Crystal record: Sc3Pt2Zn (P4/mmm)

This crystal was built from Sc3Pd2Zn (P4/mmm) by replacing Pd by Pt.

How was it computed?
Structure relaxed by r2SCAN in our DFT code. Relaxed separately: the hybrid HSE06 (our DFT code), PBEsol (our DFT code) and the machine-learned potential PET-OMat-S.

Computing times, on virtual CPUs of a shared AMD EPYC server
Method | k-points | One run
r2SCAN (our DFT code) | 12×12×4 | 57 s on 1 CPU
PBEsol (our DFT code) | 12×12×4 | 24 s on 1 CPU
TM (VASP) | 12×12×4 | not given
r2SCAN (our DFT code, second run) | 12×12×4 | 56 s on 1 CPU
HISS (our DFT code) | 10×10×3 | 39 s on 4 CPUs
HSE06 (our DFT code) | 10×10×3 | 39 s on 4 CPUs
PET-OMat-S | n/a | under 1 s on 1 CPU
One run is the wall time to compute the 6-atom cell from scratch, at fixed geometry with those k-points, plus any analysis of its bands, orbitals and charges, which differs between methods.

HSE06 tends to make a metal's bands too wide and its moments too large, so a GGA is often nearer to measurement. The density of states is a broadened average over interpolated bands, and can be 20% or more from the value at the Fermi level itself.

What does the calculation predict?
Formation energy (eV/atom): r2SCAN gives −1.051, HSE06 gives −1.089, PBEsol gives −0.961, PET-OMat-S gives −0.968
Volume per atom (Å³): r2SCAN gives 17.88, HSE06 gives 18.08, PBEsol gives 17.47, PET-OMat-S gives 18.26
Bulk modulus (GPa): HSE06 gives 113, PBEsol gives 122, PET-OMat-S gives 108
Density of states at E_F (states/eV per atom): r2SCAN gives 0.47, HSE06 gives 0.37, PBEsol gives 0.55
Shear modulus (GPa): HSE06 gives 56, PET-OMat-S gives 45
Debye temperature from elasticity (K): HSE06 gives 315, PET-OMat-S gives 284

It has no band gap in r2SCAN. It has none in HISS or HSE06 either. With 16×16×6 k-points in place of 12×12×4, r2SCAN gives a density of states at E_F of 0.52 states/eV per atom.

What is known of its stability?
At 0 K, r2SCAN finds no imaginary vibration at the zone centre.

Where are the atoms?
The crystal is tetragonal (P4/mmm). Its primitive cell in extended XYZ format, in Å:
6
Lattice="3.3313 0 0 0 3.3313 0 0 0 9.668" pbc="T T T"
Sc 0 0 0
Sc 0 0 3.175
Sc 0 0 6.493
Zn 1.666 1.666 4.834
Pt 1.666 1.666 1.602
Pt 1.666 1.666 8.066